Relaxed structures: SnGeSi

A uniaxial stress strained SnGeSi along [11-20]. Positive strain is tensile. Indices refer to the conventional cell of the ordered crystal (P-3m1). The atoms and the rest of the lattice relaxed, so that the only stress is the imposed one.

SnGeSi (P-3m1), -0.75% uniaxial strain along [11-20], relaxed in PBEsol (GPAW):
{"group": "C2/m", "cell": {"a": 7.209, "b": 4.118, "c": 10.242, "beta": 90.15}, "sites": [["Ge", "4i", 0.1672, 0.5, 0.7675], ["Si", "4i", 0.1664, 0.5, 0.5328], ["Sn", "4i", 0.0005, 0, 0.1369]]}

SnGeSi (P-3m1), -1.5% uniaxial strain along [11-20], relaxed in PBEsol (GPAW):
{"group": "C2/m", "cell": {"a": 7.226, "b": 4.087, "c": 10.254, "beta": 90.29}, "sites": [["Ge", "4i", 0.1678, 0.5, 0.7672], ["Si", "4i", 0.1662, 0.5, 0.5328], ["Sn", "4i", 0.001, 0, 0.1367]]}

SnGeSi (P-3m1), -2.25% uniaxial strain along [11-20], relaxed in PBEsol (GPAW):
{"group": "C2/m", "cell": {"a": 7.243, "b": 4.056, "c": 10.266, "beta": 90.44}, "sites": [["Ge", "4i", 0.1685, 0.5, 0.7669], ["Si", "4i", 0.1659, 0.5, 0.5327], ["Sn", "4i", 0.0013, 0, 0.1365]]}

SnGeSi (P-3m1), -2.25% uniaxial strain along [11-20], other dimensions held, relaxed in PBEsol (GPAW):
{"group": "C2/m", "cell": {"a": 7.187, "b": 4.056, "c": 10.231, "beta": 90.0}, "sites": [["Ge", "4i", 0.1676, 0.5, 0.2333], ["Si", "4i", 0.1659, 0.5, 0.4674], ["Sn", "4i", 0.002, 0, 0.8637]]}
